Crystal record: C6H18B3Cl6N3Pb3 (R3c)

C6H18B3Cl6N3Pb3 was modelled from C6H18B3Cl6N3Si3 (R3c) by replacing Si by Pb.

We optimised the atoms and lattice with plane-wave r2SCAN+D3(BJ) in our DFT code, keeping the symmetry. For comparison we relaxed it with the hybrid HSE06+D3(BJ) (our DFT code).

Computing times, on virtual CPUs of a shared AMD EPYC server
Method | k-points | One run
r2SCAN+D3(BJ) (our DFT code) | 2×2×2 | 64 s on 4 CPUs
LAK (VASP) | 2×2×2 | not given
TM (VASP) | 2×2×2 | not given
DD-RSH-CAM (VASP) | 1×1×1 | not given
HSE06+D3(BJ) (our DFT code) | 2×2×2 | 2.9 min on 6 CPUs
One run is the wall time to compute the 78-atom cell from scratch, at fixed geometry with those k-points, plus any analysis of its bands, orbitals and charges, which differs between methods. One run of DD-RSH-CAM (VASP) leaves out the run for its permittivity. Semilocal runs correct the energies, forces and stresses of HSE06+D3(BJ) (our DFT code) for a coarse k-mesh, and a single run's time leaves them out.

Spin-orbit coupling is left out of the properties listed below, though the crystal holds Pb. The formation energy's elemental references include diamond-cubic C. HSE06+D3(BJ) (our DFT code): In tests on layered crystals, this functional made a layer's own lattice about 1% too small, and put the layers about 3% too close. The HSE06+D3(BJ) k-mesh is coarse, which can put its gap about 0.05 eV off.

Property | Method and value
Band gap (eV) | r2SCAN+D3(BJ) gives 3.46, HSE06+D3(BJ) gives 4.44
Formation energy (eV/atom) | r2SCAN+D3(BJ) gives −0.447, HSE06+D3(BJ) gives −0.406
Volume per atom (Å³) | r2SCAN+D3(BJ) gives 13.95, HSE06+D3(BJ) gives 13.87
Bulk modulus (GPa) | r2SCAN+D3(BJ) gives 12, HSE06+D3(BJ) gives 12

In r2SCAN+D3(BJ) the gap is direct; the valence edge is mainly Cl p and C p; the conduction edge is mainly C p and Pb s. The hybrid DD-RSH-CAM in the program VASP disagrees on the band gap, giving 5.89 eV.

At 0 K, rVV10 in our DFT code finds no imaginary vibration at the zone centre.

Trigonal, R3c (No. 161, hexagonal axes), with a = 16.786 Å, c = 13.375 Å
H 18b (0.1521, 0.1346, 0.1774), 18b (0.2278, 0.0271, 0.1385), 18b (0.0927, 0.2463, 0.1631), 18b (0.2598, 0.1878, 0.0218), 18b (0.1658, 0.0835, 0.4735), 18b (0.2160, 0.3857, 0.1006)
B 18b (0.0111, 0.0915, 0.1766)
C 18b (0.0236, 0.1906, 0.1789), 18b (0.1933, 0.4325, 0.1261)
N 18b (0.0887, 0.0780, 0.1773)
Pb 18b (0.2159, 0.0004, 0.3361)
Cl 18b (0.3774, 0.0481, 0.0184), 18b (0.0869, 0.5683, 0.0875)